Relaxed structures: HfTiNbN3

In HfTiNbN3, a fraction x of the Ti atoms was replaced by Zr. Every composition used one cell of 12 atoms with 2 of these sites, and the atoms and the lattice relaxed.

HfZrNbN3 (C2), relaxed in PBEsol (Quantum ESPRESSO):
{"group": "C2", "cell": {"a": 5.469, "b": 9.545, "c": 3.165, "beta": 125.32}, "sites": [["Hf", "2a", 0, 0.3314, 0], ["N", "2b", 0, 0.1734, 0.5], ["N", "2b", 0, 0.4937, 0.5], ["N", "2b", 0, 0.8329, 0.5], ["Nb", "2a", 0, 0.6623, 0], ["Zr", "2a", 0, 0.0063, 0]]}
